Relaxed structures: TaNb4Si3

One point defect at a time was put into TaNb4Si3: Nb vacancy; Ta-on-Nb antisite; Nb-on-Ta antisite. The perfect cell has 32 atoms. Its lattice was held, and the atoms relaxed.

TaNb4Si3 (C2/c), relaxed in r2SCAN:
{"group": "C2/c", "cell": {"a": 11.24, "b": 10.021, "c": 5.092, "beta": 116.94}, "sites": [["Nb", "8f", 0.0762, 0.2197, 0.5764], ["Nb", "8f", 0.2198, 0.0762, 0.2198], ["Si", "4e", 0, 0, 0.25], ["Si", "8f", 0.1638, 0.3362, 0.1638], ["Ta", "4e", 0, 0.4999, 0.75]]}

TaNb4Si3 (C2/c), relaxed in PBEsol:
{"group": "C2/c", "cell": {"a": 11.176, "b": 9.964, "c": 5.061, "beta": 116.93}, "sites": [["Nb", "8f", 0.0763, 0.22, 0.5765], ["Nb", "8f", 0.22, 0.0763, 0.2201], ["Si", "4e", 0, 0, 0.25], ["Si", "8f", 0.1642, 0.3357, 0.1643], ["Ta", "4e", 0, 0.4999, 0.75]]}

A neutral Nb vacancy in TaNb4Si3 (C2/c), 32-atom cell, relaxed in r2SCAN:
31
Lattice="-5.0104 5.0104 2.5461 5.0104 5.0104 2.5461 0 0 -10.1843" pbc="T T T"
Si 0.017 0.053 -8.902
Si -1.584 3.352 -7.637
Nb 2.802 4.216 -7.643
Si 0.026 0.062 -6.399
Ta 0.023 4.999 -6.359
Nb -0.735 2.213 -5.107
Nb -2.792 4.195 -5.104
Nb 2.801 5.756 -5.108
Si -1.637 6.609 -5.111
Nb 0.793 7.834 -5.084
Si 1.659 3.361 -4.993
Ta 0.007 5.007 -3.817
Nb -2.808 5.78 -2.571
Nb -0.76 7.834 -2.587
Nb 0.733 2.213 -2.533
Si -1.669 3.372 -2.544
Nb 2.809 4.24 -2.539
Si 1.651 6.637 -2.529
Ta -0.023 5.035 -1.279
Si 1.631 3.379 -0.099
Nb -0.747 2.199 0.014
Nb -2.806 4.245 0.024
Nb 2.797 5.775 0.011
Si -1.674 6.662 0.007
Nb 0.723 7.825 -0.008
Ta -0.021 5.032 1.266
Si 4.989 4.996 1.291
Si -0.004 10.013 1.283
Si 1.649 6.642 2.527
Nb -2.824 5.775 2.56
Nb -0.781 7.807 2.588

A neutral Nb vacancy in TaNb4Si3 (C2/c), 32-atom cell, relaxed in PBEsol:
31
Lattice="-4.982 4.982 2.5307 4.982 4.982 2.5307 0 0 -10.1226" pbc="T T T"
Si 0.018 0.054 -8.844
Si -1.584 3.326 -7.592
Nb 2.78 4.192 -7.595
Si 0.029 0.065 -6.363
Ta 0.017 4.978 -6.321
Nb -0.733 2.201 -5.074
Nb -2.771 4.168 -5.075
Nb 2.782 5.728 -5.077
Si -1.653 6.579 -5.078
Nb 0.78 7.784 -5.053
Si 1.654 3.341 -4.969
Ta 0.004 4.981 -3.796
Nb -2.788 5.747 -2.551
Nb -0.754 7.787 -2.566
Nb 0.735 2.202 -2.517
Si -1.662 3.348 -2.528
Nb 2.794 4.214 -2.527
Si 1.646 6.601 -2.515
Ta -0.019 5.002 -1.269
Si 1.632 3.355 -0.089
Nb -0.743 2.188 0.013
Nb -2.787 4.218 0.023
Nb 2.781 5.744 0.01
Si -1.666 6.626 0.005
Nb 0.722 7.781 -0.009
Ta -0.018 5.003 1.26
Si 4.961 4.968 1.282
Si -0.002 9.958 1.274
Nb -2.806 5.741 2.541
Si 1.645 6.609 2.512
Nb -0.772 7.761 2.566

A neutral Ta-on-Nb antisite in TaNb4Si3 (C2/c), 32-atom cell, relaxed in r2SCAN:
32
Lattice="-5.0104 5.0104 2.5461 5.0104 5.0104 2.5461 0 0 -10.1843" pbc="T T T"
Ta 0.758 2.205 -7.637
Si -1.642 3.368 -7.639
Nb 2.809 4.244 -7.639
Si 0 0.001 -6.365
Ta -0.002 5.008 -6.365
Si 5.009 5.011 -6.364
Nb -0.763 2.202 -5.094
Si 1.642 3.37 -5.097
Nb -2.81 4.249 -5.093
Nb 2.811 5.776 -5.091
Si -1.65 6.655 -5.092
Nb 0.76 7.818 -5.092
Si 0 0.001 -3.82
Ta 0 5.012 -3.82
Nb 0.766 2.202 -2.547
Si -1.64 3.369 -2.546
Nb 2.809 4.247 -2.548
Nb -2.81 5.776 -2.549
Si 1.642 6.652 -2.547
Nb -0.762 7.819 -2.544
Si 0.001 0 -1.273
Ta 0.002 5.009 -1.273
Nb -0.762 2.203 0.002
Si 1.644 3.367 0.004
Nb -2.808 4.247 -0.001
Nb 2.809 5.773 0.001
Si -1.639 6.651 0.001
Nb 0.765 7.819 -0.001
Ta 0.003 5.005 1.274
Si 1.641 6.65 2.547
Nb -0.763 7.818 2.543
Nb -2.81 5.774 2.551

A neutral Ta-on-Nb antisite in TaNb4Si3 (C2/c), 32-atom cell, relaxed in PBEsol:
32
Lattice="-4.982 4.982 2.5307 4.982 4.982 2.5307 0 0 -10.1226" pbc="T T T"
Ta 0.755 2.195 -7.591
Si -1.639 3.346 -7.592
Nb 2.791 4.22 -7.593
Ta -0.001 4.979 -6.327
Si 4.98 4.981 -6.327
Nb -0.759 2.192 -5.062
Si 1.637 3.346 -5.063
Nb -2.792 4.224 -5.062
Nb 2.793 5.744 -5.061
Si -1.642 6.621 -5.062
Nb 0.757 7.771 -5.061
Si 0 0.001 -3.797
Ta 0 4.984 -3.796
Si 4.981 4.981 -3.795
Nb 0.762 2.192 -2.531
Si -1.635 3.345 -2.531
Nb 2.79 4.222 -2.532
Nb -2.791 5.744 -2.534
Si 1.638 6.619 -2.531
Nb -0.759 7.771 -2.529
Si 0.001 0 -1.266
Ta 0.001 4.981 -1.266
Nb -0.759 2.193 0.002
Si 1.639 3.344 0.001
Nb -2.789 4.222 -0.001
Nb 2.791 5.741 0.001
Si -1.635 6.618 0.001
Nb 0.762 7.772 -0.001
Ta 0.003 4.977 1.266
Nb -2.791 5.743 2.535
Si 1.637 6.618 2.532
Nb -0.759 7.771 2.528

A neutral Nb-on-Ta antisite in TaNb4Si3 (C2/c), 32-atom cell, relaxed in r2SCAN:
32
Lattice="-5.0104 5.0104 2.5461 5.0104 5.0104 2.5461 0 0 -10.1843" pbc="T T T"
Si -0.001 0 -8.911
Nb 0.762 2.2 -7.639
Si -1.647 3.365 -7.642
Nb 2.81 4.248 -7.641
Si 0 0 -6.364
Nb -0.001 5.01 -6.365
Nb -0.764 2.2 -5.089
Si 1.646 3.365 -5.089
Nb -2.812 4.246 -5.09
Nb 2.81 5.773 -5.089
Si -1.647 6.656 -5.089
Nb 0.762 7.821 -5.091
Si 0 0 -3.819
Ta 0.001 5.011 -3.831
Nb 0.765 2.201 -2.545
Si -1.639 3.371 -2.549
Nb 2.81 4.245 -2.546
Nb -2.809 5.774 -2.543
Si 1.64 6.649 -2.548
Nb -0.763 7.82 -2.545
Si 0 0 -1.274
Ta -0.001 5.01 -1.273
Nb -0.763 2.201 -0.001
Si 1.64 3.371 0.002
Nb -2.809 4.247 -0.003
Nb 2.81 5.776 0
Si -1.639 6.65 0.003
Nb 0.765 7.82 -0.001
Ta 0.001 5.01 1.285
Nb -2.812 5.775 2.544
Si 1.646 6.656 2.543
Nb -0.764 7.821 2.543

A neutral Nb-on-Ta antisite in TaNb4Si3 (C2/c), 32-atom cell, relaxed in PBEsol:
32
Lattice="-4.982 4.982 2.5307 4.982 4.982 2.5307 0 0 -10.1226" pbc="T T T"
Si -0.001 0 -8.857
Nb 0.759 2.19 -7.593
Si -1.641 3.342 -7.592
Nb 2.792 4.222 -7.595
Si 0 0 -6.326
Nb -0.001 4.982 -6.327
Nb -0.761 2.19 -5.059
Si 1.64 3.342 -5.061
Nb -2.793 4.221 -5.06
Nb 2.792 5.742 -5.059
Si -1.641 6.622 -5.061
Nb 0.759 7.774 -5.06
Si 0 0 -3.796
Ta 0.001 4.982 -3.809
Nb 0.762 2.192 -2.53
Si -1.635 3.347 -2.533
Nb 2.791 4.221 -2.531
Nb -2.79 5.742 -2.528
Si 1.635 6.617 -2.533
Nb -0.759 7.772 -2.53
Si 0 0 -1.266
Ta 0 4.982 -1.265
Nb -0.759 2.192 -0.001
Si 1.635 3.347 0.002
Nb -2.79 4.222 -0.003
Nb 2.791 5.743 0
Si -1.635 6.617 0.003
Nb 0.762 7.772 -0.001
Ta 0.001 4.982 1.278
Nb -2.793 5.743 2.529
Si 1.64 6.622 2.531
Nb -0.761 7.774 2.528
